Relaxed structures: PdTe

In PdTe, one Pd atom in 16 was replaced by Ru, Hf or Ir. All runs used one cell of 32 atoms, in which the atoms and the lattice relaxed.

PdTe (P63/mmc), relaxed in r2SCAN+SOC:
{"group": "P6_3/mmc", "cell": {"a": 4.183, "c": 5.744}, "sites": [["Pd", "2a", 0, 0, 0], ["Te", "2c", "1/3", "2/3", 0.25]]}

Ru substituting for Pd in PdTe (P63/mmc), 1 in 16, relaxed in r2SCAN:
{"group": "P-3m1", "cell": {"a": 8.334, "c": 11.494}, "sites": [["Pd", "1b", 0, 0, 0.5], ["Pd", "2c", 0, 0, 0.2535], ["Pd", "3e", 0, 0.5, 0], ["Pd", "3f", 0, 0.5, 0.5], ["Pd", "6i", 0.0058, 0.5029, 0.7513], ["Ru", "1a", 0, 0, 0], ["Te", "2d", "1/3", "2/3", 0.3732], ["Te", "2d", "1/3", "2/3", 0.8791], ["Te", "6i", 0.1617, 0.3235, 0.1209], ["Te", "6i", 0.1671, 0.3341, 0.6241]]}

Ru substituting for Pd in PdTe (P63/mmc), 1 in 16, relaxed in PBEsol:
{"group": "P-3m1", "cell": {"a": 8.287, "c": 11.246}, "sites": [["Pd", "1b", 0, 0, 0.5], ["Pd", "2c", 0, 0, 0.2531], ["Pd", "3e", 0, 0.5, 0], ["Pd", "3f", 0, 0.5, 0.5], ["Pd", "6i", 0.0036, 0.5018, 0.7512], ["Ru", "1a", 0, 0, 0], ["Te", "2d", "1/3", "2/3", 0.373], ["Te", "2d", "1/3", "2/3", 0.8782], ["Te", "6i", 0.1621, 0.3242, 0.1212], ["Te", "6i", 0.167, 0.3341, 0.6241]]}

Ru substituting for Pd in PdTe (P63/mmc), 1 in 16, relaxed in r2SCAN+SOC:
{"group": "P-3m1", "cell": {"a": 8.338, "c": 11.498}, "sites": [["Pd", "1b", 0, 0, 0.5], ["Pd", "2c", 0, 0, 0.2535], ["Pd", "3e", 0, 0.5, 0], ["Pd", "3f", 0, 0.5, 0.5], ["Pd", "6i", 0.0057, 0.5029, 0.7513], ["Ru", "1a", 0, 0, 0], ["Te", "2d", "1/3", "2/3", 0.3728], ["Te", "2d", "1/3", "2/3", 0.8788], ["Te", "6i", 0.1617, 0.3234, 0.121], ["Te", "6i", 0.1671, 0.3341, 0.6241]]}

Ru substituting for Pd in PdTe (P63/mmc), 1 in 16, relaxed in HSE06:
{"group": "P-3m1", "cell": {"a": 8.285, "c": 11.424}, "sites": [["Pd", "1b", 0, 0, 0.5], ["Pd", "2c", 0, 0, 0.2539], ["Pd", "3e", 0, 0.5, 0], ["Pd", "3f", 0, 0.5, 0.5], ["Pd", "6i", 0.0062, 0.5031, 0.7512], ["Ru", "1a", 0, 0, 0], ["Te", "2d", "1/3", "2/3", 0.376], ["Te", "2d", "1/3", "2/3", 0.8799], ["Te", "6i", 0.1616, 0.3231, 0.1205], ["Te", "6i", 0.1668, 0.3337, 0.6243]]}

Hf substituting for Pd in PdTe (P63/mmc), 1 in 16, relaxed in r2SCAN:
{"group": "P-3m1", "cell": {"a": 8.417, "c": 11.536}, "sites": [["Hf", "1a", 0, 0, 0], ["Pd", "1b", 0, 0, 0.5], ["Pd", "2c", 0, 0, 0.2486], ["Pd", "3e", 0, 0.5, 0], ["Pd", "3f", 0, 0.5, 0.5], ["Pd", "6i", 0.0129, 0.5064, 0.7492], ["Te", "2d", "1/3", "2/3", 0.3872], ["Te", "2d", "1/3", "2/3", 0.8795], ["Te", "6i", 0.1673, 0.3346, 0.6233], ["Te", "6i", 0.1698, 0.3397, 0.1309]]}

Hf substituting for Pd in PdTe (P63/mmc), 1 in 16, relaxed in PBEsol:
{"group": "P-3m1", "cell": {"a": 8.371, "c": 11.267}, "sites": [["Hf", "1a", 0, 0, 0], ["Pd", "1b", 0, 0, 0.5], ["Pd", "2c", 0, 0, 0.2484], ["Pd", "3e", 0, 0.5, 0], ["Pd", "3f", 0, 0.5, 0.5], ["Pd", "6i", 0.0089, 0.5045, 0.7493], ["Te", "2d", "1/3", "2/3", 0.3854], ["Te", "2d", "1/3", "2/3", 0.8784], ["Te", "6i", 0.1672, 0.3344, 0.6232], ["Te", "6i", 0.1706, 0.3412, 0.1311]]}

Hf substituting for Pd in PdTe (P63/mmc), 1 in 16, relaxed in r2SCAN+SOC:
{"group": "P-3m1", "cell": {"a": 8.421, "c": 11.539}, "sites": [["Hf", "1a", 0, 0, 0], ["Pd", "1b", 0, 0, 0.5], ["Pd", "2c", 0, 0, 0.2486], ["Pd", "3e", 0, 0.5, 0], ["Pd", "3f", 0, 0.5, 0.5], ["Pd", "6i", 0.0127, 0.5063, 0.7492], ["Te", "2d", "1/3", "2/3", 0.3865], ["Te", "2d", "1/3", "2/3", 0.8793], ["Te", "6i", 0.1673, 0.3347, 0.6233], ["Te", "6i", 0.1697, 0.3395, 0.1307]]}

Hf substituting for Pd in PdTe (P63/mmc), 1 in 16, relaxed in HSE06:
{"group": "P-3m1", "cell": {"a": 8.375, "c": 11.472}, "sites": [["Hf", "1a", 0, 0, 0], ["Pd", "1b", 0, 0, 0.5], ["Pd", "2c", 0, 0, 0.2496], ["Pd", "3e", 0, 0.5, 0], ["Pd", "3f", 0, 0.5, 0.5], ["Pd", "6i", 0.0165, 0.5083, 0.7497], ["Te", "2d", "1/3", "2/3", 0.3912], ["Te", "2d", "1/3", "2/3", 0.8836], ["Te", "6i", 0.1677, 0.3354, 0.6232], ["Te", "6i", 0.17, 0.34, 0.1331]]}

Ir substituting for Pd in PdTe (P63/mmc), 1 in 16, relaxed in r2SCAN:
{"group": "P-3m1", "cell": {"a": 8.347, "c": 11.486}, "sites": [["Ir", "1a", 0, 0, 0], ["Pd", "1b", 0, 0, 0.5], ["Pd", "2c", 0, 0, 0.2539], ["Pd", "3e", 0, 0.5, 0], ["Pd", "3f", 0, 0.5, 0.5], ["Pd", "6i", 0.0064, 0.5032, 0.7509], ["Te", "2d", "1/3", "2/3", 0.3716], ["Te", "2d", "1/3", "2/3", 0.8768], ["Te", "6i", 0.1626, 0.3251, 0.121], ["Te", "6i", 0.1668, 0.3337, 0.6237]]}

Ir substituting for Pd in PdTe (P63/mmc), 1 in 16, relaxed in PBEsol:
{"group": "P-3m1", "cell": {"a": 8.299, "c": 11.244}, "sites": [["Ir", "1a", 0, 0, 0], ["Pd", "1b", 0, 0, 0.5], ["Pd", "2c", 0, 0, 0.2532], ["Pd", "3e", 0, 0.5, 0], ["Pd", "3f", 0, 0.5, 0.5], ["Pd", "6i", 0.0042, 0.5021, 0.7508], ["Te", "2d", "1/3", "2/3", 0.3722], ["Te", "2d", "1/3", "2/3", 0.8765], ["Te", "6i", 0.1633, 0.3267, 0.1217], ["Te", "6i", 0.1668, 0.3336, 0.624]]}

Ir substituting for Pd in PdTe (P63/mmc), 1 in 16, relaxed in r2SCAN+SOC:
{"group": "P-3m1", "cell": {"a": 8.351, "c": 11.494}, "sites": [["Ir", "1a", 0, 0, 0], ["Pd", "1b", 0, 0, 0.5], ["Pd", "2c", 0, 0, 0.2539], ["Pd", "3e", 0, 0.5, 0], ["Pd", "3f", 0, 0.5, 0.5], ["Pd", "6i", 0.0063, 0.5032, 0.7509], ["Te", "2d", "1/3", "2/3", 0.3712], ["Te", "2d", "1/3", "2/3", 0.8767], ["Te", "6i", 0.1626, 0.3251, 0.1209], ["Te", "6i", 0.1669, 0.3338, 0.6235]]}

Ir substituting for Pd in PdTe (P63/mmc), 1 in 16, relaxed in HSE06:
{"group": "P-3m1", "cell": {"a": 8.303, "c": 11.407}, "sites": [["Ir", "1a", 0, 0, 0], ["Pd", "1b", 0, 0, 0.5], ["Pd", "2c", 0, 0, 0.2538], ["Pd", "3e", 0, 0.5, 0], ["Pd", "3f", 0, 0.5, 0.5], ["Pd", "6i", 0.0067, 0.5033, 0.7508], ["Te", "2d", "1/3", "2/3", 0.3727], ["Te", "2d", "1/3", "2/3", 0.8767], ["Te", "6i", 0.1624, 0.3248, 0.1206], ["Te", "6i", 0.1666, 0.3332, 0.6234]]}
